Relaxed structures from a DFT study of Y on Sr's site in SrTiO3 (Pm-3m)

They can include metastable forms and reference structures, such as a clean host or a free molecule. Learned potentials proposed many of the starting structures, and made any amorphous part.

A periodic cell (36 O, 11 Sr, 12 Ti and 1 Y atoms, charge +1), relaxed in r2SCAN:
60
Lattice="3.9067 7.8133 3.9067 3.9067 3.9067 -7.8133 -3.9067 7.8133 -3.9067" pbc="T T T"
Ti 1.918 9.791 -9.782
O 0.021 9.737 -9.577
O 1.969 11.725 -9.603
O 1.797 6.018 -7.809
Sr 3.886 7.801 -7.833
O 2.117 9.652 -7.803
Sr -0.002 11.706 -7.826
Sr 3.884 11.719 -7.834
O 1.798 13.783 -7.818
O 3.935 5.795 -6.132
O 0.027 9.801 -5.991
O 1.994 11.725 -5.969
O 3.923 13.688 -6.005
Ti 1.929 5.875 -5.886
Ti -1.964 9.748 -5.856
Ti 5.827 9.744 -5.891
Ti 1.94 9.77 -5.884
Ti 1.915 13.659 -5.893
Ti 5.828 13.688 -5.882
O 1.941 15.638 -5.767
O 0.017 5.802 -5.687
O 1.988 7.81 -5.728
O 3.936 9.774 -5.691
O 0.001 13.634 -5.728
O 5.909 11.724 -5.606
Y 7.62 11.672 -3.963
O 2.124 5.722 -3.926
O -2.253 6.15 -3.896
Sr 0 7.811 -3.937
Sr 3.887 7.819 -3.904
O -1.755 9.638 -3.901
O 6.128 9.709 -3.9
O 1.835 9.898 -3.888
Sr -0.022 11.72 -3.92
Sr 3.874 11.732 -3.923
O 2.076 13.569 -3.901
Sr 3.883 15.635 -3.921
O 6.004 11.724 -2.201
O 0.004 5.902 -2.15
O 2.003 7.816 -2.073
O 3.942 9.834 -2.107
O 0.009 13.765 -2.103
O 2.045 15.633 -2.098
Ti 1.925 5.857 -1.985
Ti -1.978 9.738 -1.99
Ti 1.926 9.77 -1.972
Ti 5.842 9.751 -1.959
O -1.928 11.725 -2.047
Ti 1.919 13.686 -1.98
O 1.899 3.898 -1.823
O 0.026 9.747 -1.8
O 1.925 11.745 -1.779
O 0.025 1.786 -1.661
O 1.815 5.997 0.007
Sr 3.907 7.799 -0.036
O 2.13 9.622 0.031
O 5.707 9.912 0.005
Sr -0.017 11.706 -0.018
Sr 3.896 11.714 -0.018
O 2.037 11.725 1.798

A periodic cell (36 O, 11 Sr, 12 Ti and 1 Y atoms, charge +1), relaxed in r2SCAN:
60
Lattice="3.9067 7.8133 3.9067 3.9067 3.9067 -7.8133 -3.9067 7.8133 -3.9067" pbc="T T T"
Ti 1.893 9.784 -9.803
O 1.73 11.722 -9.785
Ti 1.891 13.654 -9.798
O 2.06 5.807 -7.798
Sr 3.862 7.812 -7.824
O 1.967 9.772 -7.8
Sr -0.037 11.716 -7.834
Sr 3.871 11.716 -7.818
O 1.976 13.675 -7.798
Sr 3.862 15.622 -7.831
O 2.277 3.908 -5.971
Ti 1.912 5.867 -5.865
O -1.707 7.817 -5.865
O 1.785 7.805 -5.857
Ti -1.993 9.738 -5.861
Ti 5.805 9.73 -5.895
Ti 1.897 9.77 -5.895
O 0.002 9.94 -5.866
O 2.11 11.727 -5.855
O -0.004 13.513 -5.878
Ti 1.889 13.657 -5.892
Ti 5.8 13.704 -5.897
O 1.787 15.643 -5.861
O 3.933 6.08 -5.829
O 3.923 9.614 -5.834
O 3.92 13.832 -5.814
O 3.931 17.373 -5.837
O 5.732 11.724 -5.74
Y 7.48 11.721 -4.046
O 1.921 2.004 -3.896
O 1.939 5.798 -3.91
O -1.914 5.866 -3.889
Sr -0.038 7.813 -3.902
Sr 3.86 7.809 -3.91
O -1.935 9.758 -3.887
O 1.941 9.783 -3.901
O 5.948 9.824 -3.891
Sr -0.034 11.704 -3.938
Sr 3.822 11.718 -3.929
O 1.898 13.677 -3.884
Sr 3.869 15.628 -3.919
Ti 1.895 5.847 -1.974
O 2.133 7.819 -1.977
Ti 1.893 9.754 -1.99
Ti 5.808 9.755 -1.957
O 3.928 9.976 -1.974
O 3.934 13.468 -1.984
Ti 1.911 13.684 -1.968
O -1.749 3.885 -1.944
O 1.759 3.901 -1.902
O 0.012 6.048 -1.926
O 0.009 9.587 -1.928
O -1.746 11.747 -1.948
O 1.757 11.738 -1.928
O 0.021 13.986 -1.827
O 1.995 5.906 0.024
Sr 3.872 7.803 -0.02
O 1.989 9.733 0.024
Sr 3.856 11.73 -0.012
O 3.927 9.461 2.057

A periodic cell (36 O, 11 Sr, 12 Ti and 1 Y atoms, charge +1), relaxed in r2SCAN:
60
Lattice="3.9067 7.8133 3.9067 3.9067 3.9067 -7.8133 -3.9067 7.8133 -3.9067" pbc="T T T"
Ti 1.926 9.781 -9.759
Ti 1.953 13.707 -9.75
O 2.036 15.626 -9.64
O 2.076 9.913 -7.853
O 1.854 13.509 -7.87
Sr -0.012 11.718 -7.787
Sr 3.912 11.733 -7.799
Sr 3.903 15.644 -7.81
Y 3.753 4.062 -7.669
O 3.923 5.922 -6.103
O 1.871 15.634 -6.07
O 1.893 7.807 -6.033
O 0.014 9.852 -5.997
O 3.934 13.77 -5.977
Ti 1.937 9.781 -5.851
Ti 5.844 13.693 -5.868
O 2.198 3.904 -5.824
Ti 1.917 5.89 -5.833
O -1.812 7.794 -5.769
Ti -1.962 9.768 -5.819
Ti 5.856 9.815 -5.843
O 2.053 11.721 -5.778
O 0.007 13.573 -5.806
Ti 1.928 13.672 -5.847
O 3.934 17.411 -5.758
O 3.936 9.692 -5.741
O 2.049 13.795 -3.958
Sr -0.014 3.939 -3.919
O 2.064 5.945 -3.95
Sr -0.025 7.837 -3.893
Sr 3.867 7.809 -3.903
O 1.855 9.648 -3.942
O -1.784 9.894 -3.933
O 6.126 10.029 -3.937
Sr 0.003 11.746 -3.906
Sr 3.868 11.738 -3.913
O 5.815 13.44 -3.936
Sr 3.887 15.627 -3.893
O -2.202 7.797 -2.247
O 1.818 3.893 -2.084
O 0.006 6.013 -2.073
O 3.95 9.882 -2.127
O 1.868 11.703 -2.104
O 0.024 13.763 -2.094
Ti 1.949 9.777 -1.955
O -1.785 3.878 -1.86
Ti 1.929 5.874 -1.931
O 2.086 7.814 -1.884
O 0.011 9.632 -1.861
Ti 5.849 9.752 -1.933
O 3.937 13.547 -1.908
Ti 1.913 13.695 -1.924
O 0.027 1.706 -1.715
Sr 0.003 3.949 0.003
O 1.878 5.745 -0.025
Sr 3.896 7.818 0.014
O 5.733 9.67 -0.03
O 2.128 9.866 -0.023
O 1.87 13.521 -0.037
O 1.875 7.804 1.77

A periodic cell (78 O, 25 Sr, 26 Ti and 1 Y atoms, charge +1), relaxed in r2SCAN:
130
Lattice="11.72 3.9067 0 0 11.72 -3.9067 3.9067 0 11.72" pbc="T T T"
O 2.004 7.832 -2.091
O 3.918 9.787 -2.108
O 7.85 13.717 -2.104
O 5.923 11.717 -2.013
O 5.846 7.805 -1.862
Ti 1.938 9.774 -1.949
Ti 5.853 9.759 -1.949
Ti 9.772 9.762 -1.942
O 9.751 11.726 -1.864
Ti 9.761 13.659 -1.931
O 7.84 9.71 -1.826
O 1.984 11.723 -1.785
O 11.744 13.662 -1.755
O 2.171 1.834 0.02
O 5.738 2.029 0.017
Sr 3.903 3.901 0.013
Sr 7.793 3.914 0.012
O 5.989 5.788 0.015
O 1.873 5.981 0.012
O 9.627 5.973 0.017
Sr 3.92 7.798 0.005
Sr 7.803 7.819 0.012
Sr 11.72 7.802 0.01
O 2.11 9.657 0.02
O 9.893 9.682 0.013
O 5.751 9.836 0.009
Sr 3.925 11.713 0.01
Sr 7.818 11.703 0.015
Sr 11.728 11.714 0.017
O 9.634 13.794 0.005
O 9.894 3.899 1.748
O 11.754 5.755 1.687
O 11.735 13.685 1.836
Ti 1.953 1.925 1.939
O 1.951 3.901 1.864
O 3.922 5.863 1.863
Ti 9.768 5.869 1.946
O 5.899 7.806 1.882
Ti 1.966 9.757 1.947
O 7.833 9.761 1.852
O 1.99 11.721 1.867
O 9.785 11.725 1.869
Ti 5.854 1.953 1.969
Ti 1.957 5.853 1.964
Ti 5.862 5.857 1.966
Ti 5.867 9.761 1.967
Ti 9.776 9.774 1.961
Ti 9.777 13.679 1.971
O 3.934 1.942 2.122
O 5.862 3.909 2.059
O 7.847 5.813 2.097
O 1.959 7.819 2.09
O 9.821 7.8 2.059
O 3.926 9.749 2.096
O 11.734 9.773 2.079
O 5.869 11.717 2.054
O 6.036 1.87 3.923
O 1.801 2.066 3.919
Sr 3.914 3.906 3.913
Sr 7.798 3.915 3.938
Sr 11.738 3.9 3.915
O 9.942 5.749 3.899
O 2.075 5.764 3.924
O 5.771 5.968 3.928
Sr 3.92 7.81 3.917
Sr 7.829 7.815 3.916
Sr 11.73 7.839 3.929
O 5.997 9.67 3.93
O 9.654 9.846 3.924
Sr 3.929 11.716 3.902
Sr 7.83 11.723 3.914
Sr 11.732 11.711 3.917
O 9.936 13.592 3.923
O 13.558 13.801 3.939
O 3.92 1.973 5.72
O 3.927 9.873 5.737
O 5.965 11.726 5.747
O 5.898 3.911 5.786
O 7.836 5.899 5.75
Ti 13.686 5.851 5.846
O 9.815 7.81 5.777
O 11.738 9.804 5.758
O 13.737 11.733 5.8
Ti 5.871 1.956 5.873
Ti 5.87 5.867 5.874
Ti 9.789 5.857 5.862
Ti 5.854 9.785 5.87
Ti 9.764 9.765 5.877
Ti 13.68 9.753 5.871
Ti 9.76 13.674 5.875
Ti 13.664 13.655 5.853
O 7.825 1.941 6.032
O 9.763 3.908 5.959
O 3.924 5.839 5.979
O 11.743 5.84 6.022
O 5.835 7.838 6.023
O 13.669 7.813 5.986
O 9.752 11.722 5.953
O 11.753 13.648 6.041
O 7.819 9.726 6.052
O 5.691 2.048 7.841
Sr 3.918 3.932 7.801
Sr 7.826 3.909 7.823
Sr 11.716 3.912 7.809
O 5.988 5.753 7.829
O 9.669 5.937 7.824
Sr 3.919 7.801 7.826
Sr 7.844 7.783 7.825
Sr 11.729 7.813 7.821
O 9.919 9.688 7.826
O 13.58 9.848 7.831
O 5.569 10.049 7.839
Sr 7.825 11.706 7.825
Sr 11.714 11.702 7.828
O 13.962 13.638 7.833
O 13.855 5.744 7.855
O 7.836 2.009 9.632
O 9.831 3.907 9.702
O 3.926 5.915 9.676
O 11.752 5.879 9.65
O 13.789 7.797 9.691
Ti 5.865 1.932 9.789
Ti 5.856 5.856 9.775
Ti 9.766 5.852 9.775
Ti 13.672 5.866 9.77
O 5.794 3.895 9.888
O 7.827 5.812 9.891
O 13.712 3.904 10.01
O 3.938 1.76 10.088
Y 15.442 3.853 11.694

A periodic cell (78 O, 25 Sr, 26 Ti and 1 Y atoms, charge +1), relaxed in r2SCAN:
130
Lattice="11.72 3.9067 0 0 11.72 -3.9067 3.9067 0 11.72" pbc="T T T"
O 5.889 13.679 -3.901
O 7.855 9.592 -1.961
Ti 1.943 9.766 -1.977
Ti 9.779 9.763 -1.952
O 1.747 11.717 -2.021
O 6.074 11.717 -1.954
O 9.641 11.722 -1.955
O 7.87 13.85 -1.964
O 0.032 6.019 -1.934
O 2.155 7.807 -1.947
O 5.738 7.809 -1.931
Ti 5.864 9.764 -1.949
O 3.942 9.937 -1.932
O 11.764 13.477 -1.941
Ti 9.773 13.661 -1.94
O 2.006 1.958 0.012
Sr 3.919 3.901 0.007
Sr 7.79 3.899 -0.003
O 5.889 5.846 0.004
O 9.892 5.789 0.013
O 1.998 5.858 0.009
Sr 3.923 7.813 -0.001
Sr 7.818 7.824 0.01
Sr 11.743 7.812 0.008
O 1.981 9.791 0.009
O 5.916 9.77 0.01
O 9.782 9.757 0.002
Sr 3.939 11.712 0.015
Sr 7.834 11.715 0.021
Sr 11.75 11.713 0.011
O 9.803 13.726 0
O 10.102 3.901 1.844
Ti 1.937 1.931 1.929
O 7.867 5.682 1.938
O 3.941 9.632 1.939
O 11.751 9.634 1.948
Ti 1.981 9.758 1.928
O 9.92 11.719 1.929
O 3.942 1.783 1.976
Ti 5.859 1.941 1.958
O 2.14 3.908 1.968
O 5.743 3.898 1.97
Ti 1.976 5.842 1.954
Ti 5.874 5.849 1.955
Ti 9.781 5.866 1.965
O 3.945 5.996 1.969
O 11.763 6.042 1.965
O 1.861 7.818 1.968
O 6.038 7.803 1.96
O 9.66 7.798 1.952
Ti 5.884 9.761 1.958
Ti 9.788 9.771 1.953
O 7.843 9.887 1.99
O 2.107 11.717 1.973
O 5.775 11.716 1.965
O 7.845 13.551 1.982
Ti 9.793 13.68 1.967
O 11.755 13.794 1.982
O 1.984 1.923 3.914
O 5.917 1.941 3.914
Sr 3.929 3.897 3.909
Sr 7.816 3.904 3.936
Sr 11.742 3.901 3.902
O 9.803 5.798 3.903
O 1.974 5.867 3.917
O 5.917 5.866 3.909
Sr 3.933 7.792 3.888
Sr 7.836 7.819 3.915
Sr 11.751 7.817 3.908
O 5.843 9.76 3.927
O 9.818 9.78 3.905
Sr 3.932 11.714 3.896
Sr 7.84 11.717 3.907
Sr 11.736 11.709 3.896
O 9.816 13.647 3.918
O 13.751 13.69 3.937
O 3.94 2.076 5.847
O 3.941 5.72 5.85
Ti 13.7 5.842 5.834
O 9.942 7.809 5.83
Ti 13.669 13.646 5.837
Ti 5.881 1.952 5.864
O 6.019 3.906 5.867
O 9.675 3.907 5.904
O 11.759 5.734 5.884
Ti 5.878 5.871 5.861
Ti 9.793 5.863 5.87
O 7.846 6.001 5.872
O 5.723 7.826 5.868
O 13.578 7.809 5.872
O 7.849 9.614 5.854
Ti 5.88 9.788 5.868
Ti 9.78 9.769 5.861
Ti 13.696 9.753 5.861
O 11.761 9.913 5.875
O 6.108 11.72 5.873
O 9.662 11.719 5.88
O 13.885 11.736 5.886
O 11.773 13.529 5.888
Ti 9.763 13.675 5.865
O 3.953 10.065 5.988
O 5.849 1.95 7.834
Sr 3.938 3.92 7.786
Sr 7.824 3.905 7.812
Sr 11.742 3.904 7.809
O 13.75 5.84 7.842
O 5.886 5.854 7.819
O 9.809 5.883 7.822
Sr 3.931 7.811 7.82
Sr 7.832 7.814 7.815
Sr 11.729 7.818 7.8
O 9.796 9.746 7.816
O 5.911 9.762 7.825
O 13.721 9.757 7.822
Sr 7.822 11.714 7.826
Sr 11.726 11.704 7.818
O 13.797 13.739 7.829
Ti 13.668 5.878 9.743
Ti 5.871 1.936 9.774
O 7.853 2.112 9.766
O 5.708 3.889 9.774
O 9.956 3.906 9.751
O 7.846 5.686 9.766
Ti 5.864 5.859 9.769
Ti 9.761 5.855 9.769
O 11.771 6.008 9.794
O 13.9 7.792 9.786
O 3.955 1.646 9.893
O 13.583 3.905 9.864
Y 15.371 3.899 11.612

A periodic cell (36 O, 11 Sr, 12 Ti and 1 Y atoms, charge +1), relaxed in HSE06:
60
Lattice="3.9067 7.8133 3.9067 3.9067 3.9067 -7.8133 -3.9067 7.8133 -3.9067" pbc="T T T"
Ti 1.884 9.783 -9.816
O 0.044 9.735 -9.59
O 1.967 11.732 -9.647
O 1.871 5.95 -7.792
O 2.114 9.703 -7.785
Sr -0.034 11.706 -7.845
O 1.85 13.744 -7.797
Sr 3.864 15.608 -7.847
O 2.149 3.914 -6.049
O 3.96 5.86 -6.042
O 0.043 9.806 -5.971
O 3.946 13.698 -5.961
Ti 1.905 5.869 -5.907
O -1.831 7.83 -5.927
Ti -1.999 9.731 -5.865
Ti 5.795 9.723 -5.913
Ti 1.908 9.768 -5.918
O 2.012 11.731 -5.909
Ti 1.885 13.654 -5.92
Ti 5.802 13.685 -5.912
O 1.974 7.811 -5.766
O 1.947 15.648 -5.799
O 0.043 5.796 -5.715
O 3.952 9.764 -5.704
O 0.026 13.644 -5.743
O 5.911 11.73 -5.648
Y 7.536 11.639 -4.019
Sr -0.039 11.709 -3.951
O 2.11 5.764 -3.909
O -2.181 6.075 -3.878
Sr -0.03 7.806 -3.944
Sr 3.856 7.8 -3.929
O -1.756 9.704 -3.886
O 6.126 9.767 -3.889
O 1.863 9.852 -3.873
Sr 3.844 11.726 -3.943
O 2.062 13.623 -3.879
Sr 3.865 15.62 -3.938
O 0.028 5.909 -2.096
O 3.963 9.847 -2.082
O -1.852 3.914 -2.041
Ti 1.893 5.839 -2.017
O 2.028 7.821 -2.017
Ti -2.006 9.724 -2.017
Ti 5.809 9.745 -1.965
Ti 1.89 9.752 -2.002
O -1.887 11.741 -1.985
Ti 1.899 13.674 -2.004
O 0.028 13.811 -2.027
O 1.918 3.903 -1.856
O 0.047 9.748 -1.806
O 1.929 11.755 -1.825
O 0.045 1.79 -1.689
Sr -0.038 3.885 -0.043
O 1.858 5.955 0.027
Sr -0.037 7.808 -0.044
Sr 3.874 7.788 -0.042
O 2.131 9.671 0.046
O 5.735 9.876 0.015
Sr 3.872 11.715 -0.03

A periodic cell (36 O, 11 Sr, 12 Ti and 1 Y atoms, net moment 1 μB), relaxed in HSE06:
60
Lattice="3.9067 7.8133 3.9067 3.9067 3.9067 -7.8133 -3.9067 7.8133 -3.9067" pbc="T T T"
Ti 1.924 9.786 -9.767
O 1.94 11.726 -9.652
O 0.024 9.733 -9.584
O 2.115 9.681 -7.819
Sr 0 11.71 -7.823
O 1.806 13.762 -7.829
O 3.93 5.816 -6.116
O 0.018 9.802 -5.987
O 1.995 11.726 -5.953
O 3.926 13.691 -6
Ti 1.933 5.879 -5.88
Ti 1.936 9.779 -5.868
Ti 1.919 13.658 -5.877
Ti 5.828 13.686 -5.875
O 1.971 7.803 -5.767
Ti -1.959 9.748 -5.839
O 1.932 15.641 -5.801
O 0.014 5.8 -5.695
O 3.936 9.764 -5.702
O 0.002 13.632 -5.736
O 5.899 11.726 -5.641
Y 7.61 11.648 -3.974
O 2.122 5.746 -3.932
Sr -0.005 7.81 -3.921
Sr 3.896 7.817 -3.899
O -1.753 9.673 -3.894
O 6.136 9.735 -3.906
O 1.841 9.869 -3.901
Sr -0.014 11.72 -3.907
Sr 3.888 11.732 -3.912
O 2.078 13.598 -3.905
O 5.707 13.803 -3.911
Sr 3.892 15.633 -3.909
O 6.015 11.72 -2.185
O 0.001 5.908 -2.138
O 2.005 7.816 -2.057
O 3.938 9.834 -2.102
O 0.006 13.777 -2.093
O 2.037 15.637 -2.068
Ti 1.932 5.854 -1.984
Ti -1.978 9.731 -1.978
Ti 1.927 9.765 -1.973
O -1.924 11.734 -2.035
Ti 1.923 13.688 -1.972
O 1.889 3.901 -1.858
Ti 5.84 9.749 -1.942
O 0.024 9.74 -1.804
O 1.912 11.743 -1.825
O 0.027 1.782 -1.663
Sr -0.019 3.888 -0.022
O 1.818 5.975 0.008
Sr -0.019 7.816 -0.021
Sr 3.907 7.805 -0.018
O 2.132 9.646 0.031
O 5.711 9.885 -0.002
Sr -0.009 11.713 -0.012
Sr 3.898 11.715 -0.012
O 1.655 13.926 0.006
O 2.036 11.723 1.812
Ti 1.922 5.83 1.922

A periodic cell (36 O, 11 Sr, 12 Ti and 1 Y atoms, charge +1), relaxed in DD-RSH-CAM:
60
Lattice="3.9067 7.8133 3.9067 3.9067 3.9067 -7.8133 -3.9067 7.8133 -3.9067" pbc="T T T"
Ti 1.889 9.785 -9.819
O 1.919 11.732 -9.68
O 0.058 9.677 -9.648
Sr -0.04 11.704 -7.86
Sr 3.856 15.629 -7.854
O 1.986 5.849 -7.794
O 2.078 9.73 -7.78
O 1.907 13.73 -7.788
O 2.192 3.915 -6.002
Ti 1.909 5.864 -5.891
O 3.97 5.944 -5.947
O -1.765 7.834 -5.9
Ti -1.99 9.717 -5.872
Ti 5.796 9.72 -5.912
Ti 1.906 9.76 -5.924
O 0.045 9.859 -5.936
O 2.055 11.736 -5.89
Ti 1.886 13.653 -5.92
Ti 5.791 13.703 -5.923
O 3.947 13.759 -5.897
O 0.057 5.753 -5.797
O 1.911 7.805 -5.813
O 0.032 13.606 -5.792
O 1.9 15.658 -5.825
O 3.954 9.701 -5.746
O 5.834 11.735 -5.7
Y 7.421 11.714 -4.059
Sr -0.033 11.691 -3.959
O 1.872 2.035 -3.89
O 2.051 5.784 -3.904
O -2.016 5.956 -3.871
Sr -0.035 7.8 -3.939
Sr 3.856 7.787 -3.935
O -1.811 9.72 -3.881
O 1.893 9.827 -3.879
O 6.056 9.807 -3.885
Sr 3.814 11.719 -3.946
O 1.998 13.651 -3.873
Sr 3.858 15.622 -3.939
O -1.812 3.895 -1.982
Ti 1.897 5.829 -2.003
O 0.046 5.945 -2.02
O 2.064 7.829 -1.998
Ti -2.001 9.727 -2.012
Ti 1.89 9.742 -2.009
Ti 5.804 9.748 -1.966
O 3.961 9.893 -2.043
O -1.818 11.755 -1.975
Ti 1.895 13.679 -1.997
O 1.883 3.904 -1.872
O 1.872 11.762 -1.875
O 0.036 13.905 -1.927
O 0.052 1.732 -1.753
O 0.044 9.699 -1.844
Sr -0.038 3.889 -0.042
O 1.922 5.938 0.033
Sr -0.04 7.797 -0.041
Sr 3.869 7.795 -0.044
O 2.081 9.709 0.041
Sr 3.852 11.724 -0.033

A periodic cell (36 O, 11 Sr, 12 Ti and 1 Y atoms, net moment 1 μB), relaxed in DD-RSH-CAM:
60
Lattice="3.9067 7.8133 3.9067 3.9067 3.9067 -7.8133 -3.9067 7.8133 -3.9067" pbc="T T T"
Ti 1.909 13.633 -9.776
Ti 1.909 9.772 -9.746
O 1.92 11.745 -9.686
O 0.046 9.679 -9.648
O 2.113 9.696 -7.901
Sr -0.02 11.697 -7.833
Sr 3.876 11.715 -7.841
O 1.855 13.781 -7.817
Sr 3.861 15.622 -7.821
O 2.195 3.892 -6.062
O 3.964 5.919 -6.006
O -0.001 9.864 -5.971
Ti 1.916 5.883 -5.891
O -1.783 7.832 -5.944
Ti 5.802 9.72 -5.912
Ti 1.936 9.771 -5.871
O 2.056 11.813 -5.937
Ti 1.907 13.64 -5.872
O 3.944 13.768 -5.944
O 0.032 5.727 -5.752
O 1.902 7.727 -5.786
Ti -1.95 9.733 -5.827
O 0.013 13.619 -5.769
O 1.898 15.67 -5.814
O 3.949 9.702 -5.726
O 5.833 11.725 -5.674
Y 7.491 11.633 -4.044
O 2.094 5.73 -3.913
O -2.129 6.062 -3.928
Sr -0.03 7.806 -3.925
Sr 3.873 7.787 -3.908
O -1.775 9.714 -3.891
O 6.085 9.765 -3.915
Sr -0.025 11.71 -3.933
Sr 3.839 11.735 -3.92
O 2.031 13.641 -3.897
O 5.813 13.711 -3.901
Sr 3.877 15.619 -3.911
O 1.843 9.862 -3.822
O -1.808 3.892 -2.066
O 0.033 5.947 -2.119
O 3.947 9.892 -2.065
Ti 1.909 5.843 -2.01
O 2.048 7.814 -2.023
Ti 1.895 9.759 -1.992
O -1.831 11.755 -2.019
O 0.018 13.881 -2.013
O 1.86 3.906 -1.855
Ti 5.814 9.75 -1.941
Ti 1.903 13.684 -1.939
O 0.035 9.703 -1.796
O 1.862 11.762 -1.823
O 0.039 1.734 -1.718
Sr -0.031 3.873 -0.033
O 1.864 5.956 0.01
Sr 3.897 7.795 -0.03
O 5.747 9.88 -0.011
Sr 3.884 11.714 -0.014
O 2.117 9.659 0.051
Ti 1.912 9.781 1.91

A periodic cell (36 O, 12 Sr and 12 Ti atoms), relaxed in DD-RSH-CAM:
60
Lattice="3.9067 7.8133 3.9067 3.9067 3.9067 -7.8133 -3.9067 7.8133 -3.9067" pbc="T T T"
O 0.051 9.732 -9.698
O 1.952 11.731 -9.706
O 1.954 5.899 -7.774
O 2.034 9.748 -7.775
Sr -0.012 11.719 -7.829
O 1.956 13.71 -7.778
O 2.041 3.919 -5.858
Ti 1.941 5.854 -5.877
O 3.955 5.914 -5.87
O -1.865 7.828 -5.86
Ti -1.968 9.754 -5.873
O 0.053 9.826 -5.871
Ti 1.941 9.76 -5.883
O 2.045 11.732 -5.857
Ti 1.933 13.666 -5.877
O 3.958 13.733 -5.871
O 0.049 5.824 -5.792
O 1.952 7.826 -5.795
O 3.956 9.729 -5.791
O 5.858 11.731 -5.801
O 0.053 13.636 -5.791
O 1.953 15.64 -5.797
O 1.954 1.992 -3.874
O 2.033 5.843 -3.87
O -1.954 5.9 -3.87
Sr -0.011 7.806 -3.923
Sr 3.901 7.807 -3.918
O -1.87 9.745 -3.873
O 5.94 9.747 -3.873
O 1.952 9.806 -3.865
Sr -0.013 11.717 -3.914
Sr 3.903 11.716 -3.924
O 2.034 13.655 -3.87
Sr 3.899 15.62 -3.916
Ti 1.933 5.847 -1.969
Ti -1.972 5.857 -1.974
O 0.051 5.919 -1.964
O 2.044 7.829 -1.951
Ti -1.968 9.765 -1.972
Ti 1.938 9.752 -1.973
O 3.956 9.827 -1.965
Ti 5.844 9.759 -1.968
O 0.049 13.73 -1.964
Ti 1.942 13.661 -1.972
O 0.052 1.918 -1.885
O -1.861 3.92 -1.948
O 1.954 3.92 -1.894
O 0.049 9.73 -1.884
O -1.861 11.729 -1.948
O 1.953 11.736 -1.891
Sr -0.001 3.902 -0.007
O 1.955 5.901 0.034
Sr -0.007 7.809 -0.008
Sr 3.897 7.807 -0.011
O 2.034 9.751 0.041
Sr -0.007 11.717 -0.01
Sr 3.899 11.714 -0.008
Ti 1.942 5.859 1.94
Ti 1.938 9.765 1.936
Sr 3.898 7.813 3.899

A periodic cell (36 O, 11 Sr, 12 Ti and 1 Y atoms, charge +1), relaxed in HSE06:
60
Lattice="3.9067 7.8133 3.9067 3.9067 3.9067 -7.8133 -3.9067 7.8133 -3.9067" pbc="T T T"
Ti 1.885 9.786 -9.825
O 1.91 11.73 -9.679
O 0.055 9.665 -9.647
Sr -0.038 11.703 -7.856
Sr 3.859 15.626 -7.852
O 1.983 5.855 -7.794
O 2.075 9.726 -7.783
O 1.908 13.73 -7.791
O 2.209 3.913 -5.998
Ti 1.904 5.864 -5.889
O 3.967 5.955 -5.947
O -1.753 7.832 -5.899
Ti -1.993 9.718 -5.878
Ti 5.792 9.721 -5.914
Ti 1.902 9.762 -5.926
O 0.041 9.867 -5.936
O 2.062 11.735 -5.885
Ti 1.882 13.651 -5.924
O 3.944 13.769 -5.896
O 0.053 5.74 -5.794
O 1.906 7.806 -5.809
O 0.024 13.599 -5.793
O 1.894 15.656 -5.823
O 3.945 9.696 -5.747
O 5.825 11.734 -5.7
Y 7.435 11.712 -4.056
Sr -0.031 11.696 -3.955
O 1.867 2.039 -3.89
O 2.052 5.78 -3.905
O -2.02 5.961 -3.874
Sr -0.031 7.802 -3.936
Sr 3.861 7.789 -3.935
O -1.81 9.724 -3.883
O 1.894 9.827 -3.884
O 6.058 9.8 -3.885
Sr 3.821 11.722 -3.943
O 2.001 13.653 -3.877
Sr 3.87 15.615 -3.938
O -1.799 3.896 -1.982
Ti 1.892 5.827 -2.003
O 0.042 5.956 -2.018
O 2.076 7.828 -2.001
Ti -2.004 9.728 -2.014
Ti 1.888 9.738 -2.015
Ti 5.8 9.746 -1.968
O 3.956 9.906 -2.041
O -1.81 11.752 -1.972
Ti 1.892 13.673 -1.999
O 1.871 3.908 -1.867
O 1.864 11.757 -1.873
O 0.035 13.914 -1.925
O 0.051 1.728 -1.756
O 0.043 9.691 -1.845
Sr -0.038 3.89 -0.04
O 1.924 5.94 0.029
Sr -0.034 7.8 -0.035
Sr 3.872 7.795 -0.042
O 2.087 9.707 0.035
Sr 3.856 11.723 -0.031
Ti 1.886 9.797 1.887

A periodic cell (36 O, 11 Sr, 12 Ti and 1 Y atoms, net moment 1 μB), relaxed in HSE06:
60
Lattice="3.9067 7.8133 3.9067 3.9067 3.9067 -7.8133 -3.9067 7.8133 -3.9067" pbc="T T T"
Ti 1.905 13.631 -9.775
Ti 1.904 9.771 -9.741
O 1.905 11.744 -9.677
O 0.045 9.657 -9.624
O 2.116 9.691 -7.881
Sr -0.021 11.695 -7.836
Sr 3.882 11.713 -7.836
O 1.854 13.781 -7.819
Sr 3.866 15.619 -7.817
O 2.215 3.893 -6.068
O 3.962 5.943 -6.006
O -1.77 7.835 -5.958
O 0.008 9.876 -5.977
Ti 1.918 5.889 -5.89
Ti 5.803 9.722 -5.914
Ti 1.932 9.773 -5.87
O 2.065 11.791 -5.939
Ti 1.903 13.635 -5.874
O 3.943 13.771 -5.948
O 1.891 7.748 -5.784
Ti -1.956 9.731 -5.833
O 0.015 13.599 -5.763
O 1.886 15.67 -5.809
O 0.035 5.722 -5.742
O 3.944 9.694 -5.719
O 5.826 11.723 -5.667
Y 7.522 11.63 -4.037
O 2.097 5.731 -3.912
O -2.159 6.086 -3.926
Sr -0.041 7.81 -3.929
Sr 3.875 7.792 -3.909
O -1.773 9.707 -3.892
O 6.098 9.757 -3.914
Sr -0.033 11.708 -3.933
Sr 3.847 11.735 -3.923
O 2.038 13.63 -3.894
O 5.799 13.725 -3.903
Sr 3.882 15.615 -3.911
O 1.841 9.862 -3.839
O -1.796 3.894 -2.072
O 0.03 5.958 -2.118
O 3.951 9.908 -2.077
Ti 1.906 5.844 -2.012
O 2.061 7.815 -2.032
Ti 1.899 9.757 -1.995
O -1.817 11.757 -2.019
O 0.018 13.896 -2.025
O 1.845 3.906 -1.854
Ti 5.815 9.751 -1.947
Ti 1.903 13.678 -1.945
O 0.039 9.694 -1.802
O 1.853 11.765 -1.821
O 0.039 1.711 -1.706
Sr -0.027 3.875 -0.03
O 1.857 5.962 0.011
Sr 3.895 7.795 -0.039
O 5.731 9.889 -0.003
Sr 3.879 11.711 -0.019
O 2.124 9.65 0.051
Ti 1.911 9.781 1.911
